Crystal record: HfVS2Te2 (P2/m)

The starting structure is that of HfS2 (P-3m1), with half of the Hf replaced by V and half of the S replaced by Te in one ordered arrangement.

rev-vdW-DF2: plane-wave DFT (VASP), gave the structure
r2SCAN: meta-GGA DFT (VASP), at the rev-vdW-DF2 geometry
LDA: plane-wave DFT (GPAW), at the rev-vdW-DF2 geometry

Computing times, on virtual CPUs of a shared Intel Xeon server
Method | k-points | One run
rev-vdW-DF2 (VASP) | 6×10×6 | not given
LDA (GPAW) | 6×10×6 | 5 min on 6 CPUs
r2SCAN (VASP) | 6×10×6 | not given
One run is the wall time to compute the 6-atom cell from scratch, at fixed geometry with those k-points, plus any analysis of its bands, orbitals and charges, which differs between methods.

The formation energy's elemental references include the S8 molecule. The density of states is a broadened average over interpolated bands, and can be 20% or more from the value at the Fermi level itself. The spins were started parallel, and another order may lie lower.

The crystal is monoclinic (P2/m). Its primitive cell in POSCAR format:
HfVS2Te2
1.0
6.4127 0 0.2246
0 3.5162 0
0.2325 0 6.2012
S V Te Hf
2 1 2 1
Direct
0.2074 0.5 0.8282
0.7926 0.5 0.1718
0 0 0
0.6959 0 0.7037
0.3041 0 0.2963
0 0.5 0.5

Property | rev-vdW-DF2 | r2SCAN | LDA
Formation energy (eV/atom) | −0.888 | n/a | n/a
Spin moment per atom (μB) | 0.20 | 0.22 | 0.19
Volume per atom (Å³) | 23.27 | n/a | n/a
Density of states at E_F (states/eV per atom) | 0.61 | 0.42 | 0.67

It has no band gap in rev-vdW-DF2, and the states at the Fermi level are mainly V d. The hybrid HSEsol in the program VASP has no result, as it failed a test of convergence.